Relaxed structures: HfTe2

In HfTe2, one Hf atom in 9 was replaced by Sc or La. All runs used one cell of 27 atoms, in which the atoms and the lattice relaxed.

HfTe2 (P-3m1), relaxed in BEEF-vdW (VASP):
{"group": "P-3m1", "cell": {"a": 3.986, "c": 7.021}, "sites": [["Hf", "1a", 0, 0, 0], ["Te", "2d", "1/3", "2/3", 0.2527]]}

Sc substituting for Hf in HfTe2 (P-3m1), 1 in 9, relaxed in r2SCAN+D3(BJ) (VASP):
{"group": "R-3m", "cell": {"a": 11.926, "c": 20.099}, "sites": [["Hf", "6c", 0, 0, 0.3328], ["Hf", "18f", 0, 0.3315, 0], ["Sc", "3a", 0, 0, 0], ["Te", "18h", 0.1085, 0.5542, 0.5799], ["Te", "18h", 0.1109, 0.5555, 0.9139], ["Te", "18h", 0.111, 0.222, 0.5801]]}

Sc substituting for Hf in HfTe2 (P-3m1), 1 in 9, relaxed in rev-vdW-DF2 (VASP):
{"group": "R-3m", "cell": {"a": 11.838, "c": 19.948}, "sites": [["Hf", "6c", 0, 0, 0.3329], ["Hf", "18f", 0, 0.3318, 0], ["Sc", "3a", 0, 0, 0], ["Te", "18h", 0.1091, 0.5545, 0.5778], ["Te", "18h", 0.1109, 0.2219, 0.5778], ["Te", "18h", 0.1109, 0.5555, 0.9115]]}

Sc substituting for Hf in HfTe2 (P-3m1), 1 in 9, relaxed in BEEF-vdW (VASP):
{"group": "R-3m", "cell": {"a": 11.993, "c": 21.027}, "sites": [["Hf", "6c", 0, 0, 0.3326], ["Hf", "18f", 0, 0.3313, 0], ["Sc", "3a", 0, 0, 0], ["Te", "18h", 0.1085, 0.5543, 0.5822], ["Te", "18h", 0.1107, 0.5554, 0.9161], ["Te", "18h", 0.1109, 0.2217, 0.5825]]}

La substituting for Hf in HfTe2 (P-3m1), 1 in 9, relaxed in r2SCAN+D3(BJ) (VASP):
{"group": "R-3m", "cell": {"a": 12.128, "c": 20.126}, "sites": [["Hf", "6c", 0, 0, 0.3342], ["Hf", "18f", 0, 0.3362, 0], ["La", "3a", 0, 0, 0], ["Te", "18h", 0.0896, 0.5448, 0.5786], ["Te", "18h", 0.1102, 0.2203, 0.248], ["Te", "18h", 0.1108, 0.2216, 0.5811]]}

La substituting for Hf in HfTe2 (P-3m1), 1 in 9, relaxed in rev-vdW-DF2 (VASP):
{"group": "R-3m", "cell": {"a": 12.045, "c": 19.991}, "sites": [["Hf", "6c", 0, 0, 0.3339], ["Hf", "18f", 0, 0.3366, 0], ["La", "3a", 0, 0, 0], ["Te", "18h", 0.0902, 0.5451, 0.5766], ["Te", "18h", 0.1102, 0.2204, 0.2455], ["Te", "18h", 0.1107, 0.2214, 0.5791]]}

La substituting for Hf in HfTe2 (P-3m1), 1 in 9, relaxed in BEEF-vdW (VASP):
{"group": "R-3m", "cell": {"a": 12.196, "c": 21.145}, "sites": [["Hf", "6c", 0, 0, 0.3342], ["Hf", "18f", 0, 0.336, 0], ["La", "3a", 0, 0, 0], ["Te", "18h", 0.0893, 0.5446, 0.5811], ["Te", "18h", 0.1102, 0.2203, 0.2507], ["Te", "18h", 0.1108, 0.2215, 0.5837]]}
